Orthorhombic TaPt2Pd from first principles

The starting structure is a calculated one from the Alexandria database (agm005641350).

Method
We optimised the atoms and lattice with plane-wave r2SCAN in VASP, keeping the symmetry. We then ran the hybrid HSE06 (VASP) on the result. For comparison we relaxed it with the machine-learned potential SevenNet-l3i5.

Computing times, on virtual CPUs of a shared Intel Xeon server
Method | k-points | One run
r2SCAN (VASP) | 8×6×7 | not given
r2SCAN (GPAW) | 8×6×7 | 6.8 min on 8 CPUs
MS-B86bl (VASP) | 8×6×7 | not given
r2SCAN+rVV10 (VASP) | 8×6×7 | not given
HSE06 (VASP) | 8×6×6 | not given
SevenNet-l3i5 | n/a | under 1 s on 1 CPU
PBEsol+DMFT (w2dynamics) | 8×8×6 | not given
One run is the wall time to compute the 8-atom cell from scratch, at fixed geometry with those k-points, plus any analysis of its bands, orbitals and charges, which differs between methods. HSE06 (VASP) takes its exact exchange from every second k-point along each axis. DMFT's k-points and times are for primitive cells, which can have fewer atoms, and one run covers its bands and all the iterations of its loop.

HSE06 tends to make a metal's bands too wide and its moments too large, so a GGA is often nearer to measurement. The density of states is a broadened average over interpolated bands, and can be 20% or more from the value at the Fermi level itself.

Structure
The crystal is orthorhombic, Pmmn (No. 59, origin choice 1), with a = 4.577 Å, b = 5.560 Å, c = 4.869 Å. Its sites are Pd 2b (1/2, 0, 0.166); Ta 2a (0, 0, 0.836); Pt 4e (0, 0.250, 0.328).

Properties
Property | Method and value
Formation energy (eV/atom) | r2SCAN gives −0.722, SevenNet-l3i5 gives −0.678
Volume per atom (Å³) | r2SCAN gives 15.49, SevenNet-l3i5 gives 15.86
Bulk modulus (GPa) | SevenNet-l3i5 gives 258
Density of states at E_F (states/eV per atom) | r2SCAN gives 0.40, HSE06 gives 0.30

It has no band gap in r2SCAN, and the states at the Fermi level are mainly Pt d, Pd d and Ta d. It has none in HSE06 either. The force field EAM has no result, as it relaxes the parent to another structure. Dynamical mean-field theory (PBEsol+DMFT in w2dynamics; U = 5.1 eV and J = 0.7 eV on Pd d) describes the paramagnet at 600 K. Such results depend on U and J. The paramagnet is a Fermi liquid. It has a mass enhancement of 1.0 and no large unscreened d moment.

Stability
At 0 K, SevenNet-l3i5 finds no imaginary vibration in a supercell of 64 atoms.